Monoclinic CdGa2SnSb4 from first principles

CdGa2SnSb4 was derived from CdAl2SnSb4 (Cm; itself made from InAlSb2 by substitution) by replacing Al by Ga.

VASP relaxed the cell in PBEsol, with PBE PAW potentials (Ga_d, Cd, Sn_d, Sb), a 450 eV cutoff, Gaussian smearing of 0.1 eV. A copy was also relaxed with the machine-learned potential PET-OMAD-S.

Computing times, on virtual CPUs of a shared server
Method | k-points | One run
PBEsol (VASP) | 9×9×5 | 3.4 min on 8 CPUs
PET-OMAD-S | n/a | under 1 s on 1 CPU
One run is the wall time to compute the 8-atom cell from scratch, at fixed geometry with those k-points, plus any analysis of its bands, orbitals and charges, which differs between methods.

The crystal is monoclinic (Cm). Its primitive cell in POSCAR format:
CdGa2SnSb4
1.0
7.4192 -2.2257 0.0205
7.4192 2.2257 0.0205
-1.3389 0 7.6018
Ga Cd Sn Sb
2 1 1 4
Direct
0.5001 0.5001 0.4995
0.0014 0.0014 0.9975
0.2431 0.2431 0.7607
0.7533 0.7533 0.2425
0.8214 0.8214 0.9301
0.0547 0.0547 0.6827
0.3179 0.3179 0.4525
0.5581 0.5581 0.1844

Cd has 4 Sb at 2.74 to 2.79 Å; Ga has 4 Sb at 2.63 to 2.72 Å; Sn has 4 Sb at 2.77 to 2.85 Å.

Formation energy (eV/atom): PBEsol gives −0.032, PET-OMAD-S gives −0.039
Volume per atom (Å³): PBEsol gives 31.40, PET-OMAD-S gives 31.29
Bulk modulus (GPa): PET-OMAD-S gives 42

It has no band gap in PBEsol.

At 0 K, PET-OMAD-S finds no imaginary vibration in a supercell of 64 atoms.